Relaxed structures: NbVSiGe

In NbVSiGe at 10 GPa, every V atom was replaced by Hf or Ta. Each began in the structure of NbVSiGe, and the atoms and the lattice relaxed at 10 GPa within its symmetry.

NbHfSiGe (Pmmm), at 10 GPa, relaxed in PBEsol (GPAW):
{"group": "Pmmm", "cell": {"a": 3.661, "b": 4.615, "c": 7.493}, "sites": [["Ge", "2t", 0.5, 0.5, 0.2519], ["Hf", "1d", 0.5, 0, 0.5], ["Hf", "1e", 0, 0.5, 0], ["Nb", "1b", 0.5, 0, 0], ["Nb", "1g", 0, 0.5, 0.5], ["Si", "2q", 0, 0, 0.2473]]}

NbTaSiGe (Pmm2), at 10 GPa, relaxed in PBEsol (GPAW):
{"group": "Pmm2", "cell": {"a": 3.13, "b": 8.058, "c": 4.861}, "sites": [["Ge", "2h", 0.5, 0.2505, 0.9793], ["Nb", "1b", 0, 0.5, 0.1248], ["Nb", "1c", 0.5, 0, 0.6206], ["Si", "2g", 0, 0.2496, 0.4785], ["Ta", "1a", 0, 0, 0.126], ["Ta", "1d", 0.5, 0.5, 0.6192]]}
